Relaxed structures from a DFT study of Pt on Zr's site in ZrO2 (P21/c)

They can include metastable forms and reference structures, such as a clean host or a free molecule. Learned potentials proposed many of the starting structures, and made any amorphous part.

A periodic cell (O48PtZr23, charge -2), relaxed in DD-RSH-CAM:
72
Lattice="6.0144 -5.2253 -5.2696 6.0144 5.2253 -5.2696 3.4302 0 10.5104" pbc="T T T"
O 8.499 0.837 -7.106
Zr 10.328 -0.186 -6.846
Zr 7.43 -2.817 -6.365
Zr 7.363 2.357 -6.389
O 9.081 -1.673 -6.054
O 10.959 1.258 -5.333
O 6.18 3.797 -5.188
O 6.238 -1.295 -5.141
O 11.429 -1.25 -5.118
O 8.116 1.734 -4.483
O 8.13 -3.319 -4.424
Zr 9.858 -2.341 -4.176
Zr 9.84 2.842 -4.188
Zr 4.719 -2.456 -4.114
Zr 6.933 0.201 -3.763
Zr 12.078 0.247 -3.732
O 8.683 -0.835 -3.431
O 5.378 1.264 -2.806
O 10.527 1.361 -2.748
O 5.14 -3.752 -2.595
O 5.858 -1.323 -2.526
O 10.966 -1.325 -2.494
O 5.631 3.708 -2.418
O 7.688 0.894 -1.859
O 2.626 0.958 -1.911
O 12.851 0.889 -1.844
O 7.695 -4.302 -1.635
Zr 14.554 -0.255 -1.573
Zr 4.264 -0.243 -1.562
Zr 9.387 -0.217 -1.532
Zr 6.483 -2.87 -1.128
Zr 6.477 2.376 -1.124
O 3.09 -1.775 -0.849
O 8.211 -1.697 -0.79
O 8.214 3.469 -0.844
O 4.933 1.269 -0.149
O 10.081 1.273 -0.148
O 5.376 -1.254 0.11
O 10.527 -1.269 0.128
Pt 1.218 0.162 0.719
O 7.256 1.716 0.788
O 12.396 1.713 0.768
O 7.232 -3.452 0.859
Zr 8.962 -2.4 1.084
Zr 8.97 2.832 1.061
Zr 6.056 0.217 1.519
Zr 11.217 0.222 1.511
O 2.698 -0.803 1.701
O 7.779 -0.887 1.827
O 12.894 -0.901 1.798
O 7.786 4.332 1.817
O 9.694 -3.908 2.463
O 9.642 1.344 2.464
O 4.524 1.372 2.483
O 4.94 -1.343 2.73
O 10.112 3.87 2.729
O 10.083 -1.367 2.751
O 6.827 0.885 3.404
Zr 8.53 -0.253 3.727
Zr 3.275 -0.173 3.66
Zr 5.63 -2.817 4.149
Zr 5.634 2.38 4.148
O 7.341 -1.733 4.453
O 7.315 3.515 4.457
O 9.205 -3.965 5.07
O 9.239 1.216 5.093
O 4.085 1.271 5.115
O 4.509 -1.275 5.374
O 6.412 1.684 6.003
Zr 8.101 2.832 6.391
Zr 5.216 0.21 6.759
O 6.922 -0.932 7.084

A periodic cell (O48PtZr23, charge -3, net moment 1 μB), relaxed in DD-RSH-CAM:
72
Lattice="6.0144 -5.2253 -5.2696 6.0144 5.2253 -5.2696 3.4302 0 10.5104" pbc="T T T"
O 8.5 0.83 -7.108
Zr 10.327 -0.199 -6.85
Zr 7.369 2.368 -6.394
Zr 7.409 -2.86 -6.327
O 9.085 -1.669 -6.062
O 10.985 1.231 -5.342
O 6.13 3.747 -5.263
O 6.247 -1.275 -5.137
O 11.44 -1.263 -5.124
O 8.118 1.73 -4.494
O 8.132 -3.298 -4.44
Zr 9.847 -2.345 -4.191
Zr 9.864 2.828 -4.176
Zr 4.723 -2.465 -4.129
Zr 6.936 0.206 -3.771
Zr 12.088 0.237 -3.729
O 8.685 -0.831 -3.433
O 5.385 1.262 -2.814
O 10.517 1.353 -2.756
O 5.147 -3.758 -2.596
O 5.869 -1.327 -2.528
O 10.96 -1.327 -2.503
O 5.632 3.703 -2.429
O 7.692 0.895 -1.856
O 12.826 0.887 -1.851
O 2.652 0.976 -1.941
O 7.714 -4.309 -1.619
Zr 4.264 -0.25 -1.571
Zr 9.39 -0.216 -1.534
Zr 14.577 -0.218 -1.545
Zr 6.491 -2.879 -1.134
Zr 6.476 2.373 -1.126
O 3.112 -1.788 -0.854
O 8.219 -1.703 -0.795
O 8.2 3.468 -0.815
O 4.938 1.261 -0.156
O 10.074 1.274 -0.151
O 5.388 -1.262 0.109
O 10.526 -1.263 0.127
Pt 1.214 0.121 0.644
O 7.257 1.715 0.788
O 12.373 1.73 0.784
O 7.238 -3.451 0.866
Zr 8.973 -2.405 1.086
Zr 8.968 2.837 1.07
Zr 6.062 0.209 1.519
Zr 11.212 0.224 1.513
O 2.781 -0.92 1.825
O 7.795 -0.881 1.816
O 12.895 -0.895 1.789
O 7.793 4.336 1.833
O 9.704 -3.929 2.447
O 9.645 1.349 2.465
O 4.525 1.358 2.476
O 5.044 -1.353 2.748
O 10.078 -1.38 2.749
O 10.13 3.875 2.713
O 6.849 0.914 3.384
Zr 8.536 -0.257 3.727
Zr 3.291 -0.203 3.666
Zr 5.639 2.383 4.135
Zr 5.643 -2.817 4.152
O 7.299 -1.662 4.473
O 7.274 3.553 4.462
O 8.991 -3.779 4.952
O 9.239 1.208 5.088
O 4.103 1.285 5.119
O 4.492 -1.269 5.367
O 6.43 1.677 5.981
Zr 8.094 2.833 6.374
Zr 5.226 0.208 6.751
O 6.923 -0.927 7.086

A periodic cell (O48PtZr23, charge -4), relaxed in DD-RSH-CAM:
72
Lattice="6.0144 -5.2253 -5.2696 6.0144 5.2253 -5.2696 3.4302 0 10.5104" pbc="T T T"
O 8.47 0.842 -7.111
Zr 10.309 -0.201 -6.837
Zr 7.342 2.417 -6.367
O 9.061 -1.659 -6.107
O 10.924 1.213 -5.307
O 6.143 3.819 -5.31
O 6.278 -1.291 -5.151
O 11.413 -1.302 -5.115
O 8.26 -3.513 -4.788
O 8.104 1.711 -4.498
Zr 4.758 -2.491 -4.157
Zr 9.804 -2.385 -4.219
Zr 9.842 2.815 -4.16
Zr 6.925 0.199 -3.77
Zr 12.092 0.229 -3.755
O 8.673 -0.856 -3.456
Pt 7.692 -4.039 -3.029
O 5.38 1.292 -2.829
O 10.505 1.339 -2.734
O 5.015 -3.724 -2.569
O 5.829 -1.296 -2.53
O 10.953 -1.315 -2.498
O 5.637 3.724 -2.441
O 2.578 0.907 -1.968
O 7.68 0.864 -1.86
O 12.821 0.852 -1.842
Zr 4.246 -0.247 -1.589
Zr 9.398 -0.227 -1.542
Zr 14.593 -0.222 -1.533
O 7.404 -4.634 -1.163
Zr 6.441 -2.843 -1.066
Zr 6.474 2.375 -1.144
O 3.058 -1.727 -0.819
O 8.195 -1.713 -0.776
O 8.262 3.359 -0.815
O 4.959 1.245 -0.202
O 10.094 1.255 -0.138
O 5.358 -1.261 0.104
O 10.522 -1.268 0.109
O 7.255 1.717 0.792
O 12.407 1.723 0.755
O 7.16 -3.334 0.985
Zr 8.954 -2.386 1.075
Zr 8.973 2.823 1.076
Zr 6.082 0.209 1.511
Zr 11.228 0.234 1.511
O 12.907 -0.877 1.763
O 7.832 -0.833 1.809
O 7.802 4.351 1.793
O 2.749 -1.068 1.939
O 9.695 -3.905 2.393
O 4.652 1.371 2.435
O 9.639 1.366 2.473
O 10.082 -1.352 2.71
O 10.133 3.897 2.687
O 5.081 -1.348 2.769
O 6.88 0.904 3.412
Zr 3.289 -0.281 3.692
Zr 8.543 -0.236 3.726
Zr 10.785 -2.858 4.057
Zr 5.662 -2.838 4.134
Zr 5.644 2.388 4.118
O 7.347 -1.702 4.438
O 7.268 3.56 4.433
O 9.127 -3.829 4.923
O 9.228 1.215 5.099
O 4.087 1.274 5.068
O 4.517 -1.287 5.367
O 6.427 1.71 5.985
Zr 8.149 2.886 6.324
Zr 5.246 0.208 6.702
O 6.936 -0.932 7.038
